Relaxed structures: Co5CuAl6

Films of Co5CuAl6 with (010) faces were cut to different thicknesses. Each has the bulk's composition, and bare surfaces. Indices refer to the conventional cell of the ordered crystal (Cmmm). On the cubic axes of the simpler crystal in which Co and Cu aren't told apart, (010) is of the type {110}. The in-plane lattice was held at the bulk's, and all atoms relaxed.

The (010) surface of Co5CuAl6 (Cmmm), 6.1 Å film, spin-polarized, relaxed in PBEsol:
12
Lattice="5.6369 0 0 0 4.041 0 0 0 17.1194" pbc="T T F"
Al 1.389 2.02 6.39
Al 4.248 2.02 6.39
Co 0 0 6.638
Co 2.818 0 6.676
Al 1.361 0 8.56
Al 4.276 0 8.56
Co 0 2.02 8.56
Cu 2.818 2.02 8.56
Co 2.818 0 10.444
Co 0 0 10.482
Al 1.389 2.02 10.729
Al 4.248 2.02 10.729

The (010) surface of Co5CuAl6 (Cmmm), 12.1 Å film, spin-polarized, relaxed in PBEsol:
24
Lattice="5.6369 0 0 0 4.041 0 0 0 23.1867" pbc="T T F"
Al 1.385 2.02 6.376
Al 4.252 2.02 6.376
Co 0 0 6.657
Co 2.818 0 6.675
Cu 2.818 2.02 8.541
Al 1.37 0 8.565
Al 4.267 0 8.565
Co 0 2.02 8.607
Co 0 0 10.574
Co 2.818 0 10.572
Al 1.397 2.02 10.616
Al 4.24 2.02 10.616
Al 1.397 0 12.57
Al 4.24 0 12.57
Co 0 2.02 12.613
Co 2.818 2.02 12.615
Co 0 0 14.579
Cu 2.818 0 14.646
Al 1.37 2.02 14.622
Al 4.267 2.02 14.622
Co 0 2.02 16.529
Co 2.818 2.02 16.512
Al 1.385 0 16.811
Al 4.252 0 16.811

The (010) surface of Co5CuAl6 (Cmmm), 18.2 Å film, spin-polarized, relaxed in PBEsol:
36
Lattice="5.6369 0 0 0 4.041 0 0 0 29.254" pbc="T T F"
Al 1.386 2.02 6.379
Al 4.251 2.02 6.379
Co 0 0 6.658
Co 2.818 0 6.675
Cu 2.818 2.02 8.545
Al 1.37 0 8.564
Al 4.267 0 8.564
Co 0 2.02 8.61
Co 0 0 10.575
Co 2.818 0 10.562
Al 1.397 2.02 10.62
Al 4.24 2.02 10.62
Al 1.4 0 12.571
Al 4.237 0 12.571
Co 0 2.02 12.627
Co 2.818 2.02 12.605
Co 0 0 14.627
Cu 2.818 0 14.627
Al 1.384 2.02 14.627
Al 4.253 2.02 14.627
Co 0 2.02 16.627
Co 2.818 2.02 16.649
Al 1.4 0 16.683
Al 4.237 0 16.683
Al 1.397 2.02 18.634
Al 4.24 2.02 18.634
Co 0 0 18.679
Co 2.818 0 18.692
Co 0 2.02 20.644
Al 1.37 0 20.69
Al 4.267 0 20.69
Cu 2.818 2.02 20.709
Co 0 0 22.596
Co 2.818 0 22.579
Al 1.386 2.02 22.875
Al 4.251 2.02 22.875
